Computed properties of Zr2IrZn (P21/m)

The starting structure is a calculated one from the Alexandria database (agm005630871).

Method
r2SCAN: meta-GGA DFT (VASP), gave the structure
PBEsol: plane-wave DFT (VASP), relaxed for itself
MACE-MPA-0: machine-learned potential, relaxed for itself

Computing times, on virtual CPUs of a shared Intel Xeon server
Method | k-points | One run
r2SCAN (VASP) | 7×8×6 | not given
r2SCAN (GPAW) | 7×8×6 | 15 min on 8 CPUs
PBEsol (VASP) | 7×8×6 | not given
MACE-MPA-0 | n/a | under 1 s on 1 CPU
One run is the wall time to compute the 8-atom cell from scratch, at fixed geometry with those k-points, plus any analysis of its bands, orbitals and charges, which differs between methods.

The density of states is a broadened average over interpolated bands, and can be 20% or more from the value at the Fermi level itself.

Structure
The crystal is monoclinic (P21/m). Its primitive cell in POSCAR format:
Zr2IrZn
1.0
5.6169 0 -0.0008
0 4.3399 0
-2.754 0 6.1509
Zn Zr Ir
2 4 2
Direct
0.6159 0.75 0.2995
0.3841 0.25 0.7005
0.1707 0.75 0.407
0.8293 0.25 0.593
0.7217 0.75 0.9209
0.2783 0.25 0.0791
0.1442 0.75 0.7959
0.8558 0.25 0.2041

Properties
Method | Formation energy (eV/atom) | Volume per atom (Å³) | Bulk modulus (GPa) | Density of states at E_F (states/eV per atom)
r2SCAN | −0.713 | 18.74 | n/a | 0.47
PBEsol | −0.623 | 18.25 | n/a | 0.51
MACE-MPA-0 | −0.606 | 18.96 | 122 | n/a

It has no band gap in r2SCAN.

Stability
At 0 K, MACE-MPA-0 finds no imaginary vibration in a supercell of 64 atoms.